Computed properties of Sr2PdSi (Amm2)

This crystal was modelled from Sr2PtSi (Amm2) by replacing Pt by Pd.

Method
Our DFT code relaxed the cell in r2SCAN, with our DFT code's soft PAW datasets, plane waves to 500 eV, Gaussian smearing of 0.1 eV. That geometry also served for RPA@r2SCAN (VASP). A copy was also relaxed with the hybrid HSE06 (our DFT code) and PBEsol (our DFT code).

Computing times, on virtual CPUs of a shared Intel Xeon server
Method | k-points | One run
r2SCAN (our DFT code) | 9×9×9 | 3.2 min on 1 CPU
PBEsol (our DFT code) | 9×9×9 | 2 min on 1 CPU
LAK (VASP) | 9×9×9 | not given
HSE06 (our DFT code) | 7×7×7 | 1.7 min on 4 CPUs
RPA@r2SCAN (VASP) | n/a | not given
One run is the wall time to compute the 4-atom cell from scratch, at fixed geometry with those k-points, plus any analysis of its bands, orbitals and charges, which differs between methods. The RPA's time for a cell covers about twenty starts of its program, on the primitive cell and several k-meshes, which count as one run.

The RPA's numerical error is about 5 meV per atom in a crystal with a clear gap and 15 in one without, or at times three times that, so it doesn't resolve smaller differences. The Fermi velocity is from interpolated bands, which at times puts it 10 to 20% too low. HSE06 tends to make a metal's bands too wide and its moments too large, so a GGA is often nearer to measurement. The density of states is a broadened average over interpolated bands, and can be 20% or more from the value at the Fermi level itself.

Properties
Property | r2SCAN | HSE06 | PBEsol | RPA@r2SCAN
Formation energy (eV/atom) | −0.611 | −0.610 | −0.563 | −0.544
Volume per atom (Å³) | 28.60 | 28.80 | 27.63 | n/a
Bulk modulus (GPa) | n/a | 40 | 41 | n/a
Density of states at E_F (states/eV per atom) | 0.52 | 0.41 | 0.60 | n/a
Shear modulus (GPa) | n/a | 16 | 16 | n/a
Debye temperature from elasticity (K) | n/a | 205 | 202 | n/a
Highest phonon at Γ (cm⁻¹) | 305 | 297 | 317 | n/a
Mean Fermi velocity (10⁵ m/s) | 3.7 | 4.1 | 3.6 | n/a

It has no band gap in r2SCAN. It has none in HSE06 either.

Stability
At 0 K, r2SCAN finds no imaginary vibration at the zone centre.

Structure
The crystal is orthorhombic (Amm2). Its primitive cell in POSCAR format:
Sr2PdSi
1.0
4.4914 0 0
0 5.2523 -2.425
0 5.2523 2.425
Si Sr Pd
1 2 1
Direct
0.5 0.3949 0.3949
0 0.9983 0.9983
0.5 0.7063 0.7063
0 0.3086 0.3086